Relaxed structures: CaSn2S3

In CaSn2S3, every Ca atom was replaced by Mg or Ba. Each began in the structure of CaSn2S3, and the atoms and the lattice relaxed within its symmetry.

CaSn2S3 (I4/mmm), relaxed in PBEsol (Quantum ESPRESSO):
{"group": "I4/mmm", "cell": {"a": 4.038, "c": 17.178}, "sites": [["Ca", "2a", 0, 0, 0], ["S", "2b", 0, 0, 0.5], ["S", "4e", 0, 0, 0.1645], ["Sn", "4e", 0, 0, 0.3345]]}

MgSn2S3 (I4/mmm), unstable to distortion according to a learned potential, relaxed in PBEsol (Quantum ESPRESSO):
{"group": "I4/mmm", "cell": {"a": 3.978, "c": 16.845}, "sites": [["Mg", "2a", 0, 0, 0], ["S", "2b", 0, 0, 0.5], ["S", "4e", 0, 0, 0.1491], ["Sn", "4e", 0, 0, 0.34]]}

MgSn2S3 (I4/mmm), unstable to distortion according to a learned potential, relaxed in r2SCAN (VASP):
{"group": "I4/mmm", "cell": {"a": 4.006, "c": 17.45}, "sites": [["Mg", "2a", 0, 0, 0], ["S", "2b", 0, 0, 0.5], ["S", "4e", 0, 0, 0.1415], ["Sn", "4e", 0, 0, 0.3455]]}

MgSn2S3 (I4/mmm), unstable to distortion according to a learned potential, relaxed in LDA (GPAW):
{"group": "I4/mmm", "cell": {"a": 3.942, "c": 16.651}, "sites": [["Mg", "2a", 0, 0, 0], ["S", "2b", 0, 0, 0.5], ["S", "4e", 0, 0, 0.1498], ["Sn", "4e", 0, 0, 0.3394]]}
